Relaxed structures: SeO2

In SeO2, one O atom in 16 (site 1 of 3) was replaced by N, F or P. All runs used one cell of 24 atoms, in which the atoms and the lattice relaxed.

SeO2 (Pmc21), relaxed in PBE+D3(BJ) (Quantum ESPRESSO):
{"group": "Pmc2_1", "cell": {"a": 5.154, "b": 4.552, "c": 7.542}, "sites": [["O", "2a", 0, 0.2556, 0.1741], ["O", "2b", 0.5, 0.3885, 0.4633], ["O", "4c", 0.2513, 0.1559, 0.8375], ["Se", "2a", 0, 0.1191, 0.3766], ["Se", "2b", 0.5, 0.2567, 0.0008]]}

N substituting for O (site 1 of 3) in SeO2 (Pmc21), 1 in 16, spin-polarized, relaxed in PBE+D3(BJ) (Quantum ESPRESSO):
24
Lattice="-5.1375 4.4958 -0.0432 5.1375 4.4958 -0.0432 0 -4.426 -7.6419" pbc="T T T"
Se -2.516 -1.096 -7.668
Se 2.516 -1.096 -7.668
O 0 -0.97 -6.358
O 0 3.336 -6.41
O -3.824 0.7 -5.16
O 3.824 0.7 -5.16
O -1.282 0.88 -5.04
O 1.282 0.88 -5.04
Se 0 3.983 -4.896
Se 0 -0.394 -4.804
O -2.697 2.844 -4.111
O 2.697 2.844 -4.111
Se -2.644 1.227 -3.841
Se 2.644 1.227 -3.841
N 0 5.703 -2.665
O 0 1.077 -2.452
O -1.279 3.796 -1.308
O 1.279 3.796 -1.308
O -3.849 3.674 -1.235
O 3.849 3.674 -1.235
Se 0 5.078 -1.046
Se 0 0.466 -0.928
O -2.686 6.203 -0.308
O 2.686 6.203 -0.308

F substituting for O (site 1 of 3) in SeO2 (Pmc21), 1 in 16, spin-polarized, relaxed in PBE+D3(BJ) (Quantum ESPRESSO):
24
Lattice="-5.2837 4.634 0.0623 5.2837 4.634 0.0623 0 -4.7362 -7.409" pbc="T T T"
Se -2.795 -1.354 -7.229
Se 2.795 -1.354 -7.229
O 0 -1.287 -6.161
O 0 3.381 -5.92
O -1.344 0.531 -4.922
O 1.344 0.531 -4.922
O -3.972 0.644 -4.767
O 3.972 0.644 -4.767
Se 0 -0.664 -4.628
Se 0 4.033 -4.399
O -2.547 2.679 -3.971
O 2.547 2.679 -3.971
Se -2.569 1.078 -3.638
Se 2.569 1.078 -3.638
O 0 1.133 -2.423
F 0 6.185 -2.286
O -1.286 4.093 -1.342
O 1.286 4.093 -1.342
O -3.96 3.942 -1.114
O 3.96 3.942 -1.114
Se 0 0.531 -0.884
Se 0 5.036 -0.796
O -2.648 6.442 -0.185
O 2.648 6.442 -0.185

P substituting for O (site 1 of 3) in SeO2 (Pmc21), 1 in 16, spin-polarized, relaxed in PBE+D3(BJ) (Quantum ESPRESSO):
24
Lattice="-5.721 5.0285 -0.0953 5.0493 4.276 -0.1971 0.4008 -4.4055 -7.3572" pbc="T T T"
Se -1.995 -0.871 -7.03
O -0.597 3.572 -6.42
O -0.377 -1.167 -6.221
O 1.376 0.402 -5.171
O 3.996 0.525 -5.058
O 0.922 5.157 -5.062
O -1.251 0.99 -4.978
Se -0.602 4.14 -4.866
Se -0.248 -0.243 -4.566
O 2.567 2.598 -4.317
O -2.96 3.196 -4.099
Se 2.586 1.005 -3.916
Se -3.254 1.704 -3.423
O 0.339 1.096 -2.646
P -0.276 6.544 -2.569
O 3.697 3.823 -1.598
O 1.068 3.994 -1.374
O -4.408 4.115 -1.278
Se 0.317 0.466 -1.078
O -1.555 4.466 -1.079
Se 0.032 5.266 -0.689
O 2.423 1.775 -0.581
O 2.459 6.339 -0.593
Se 2.591 3.376 -0.28
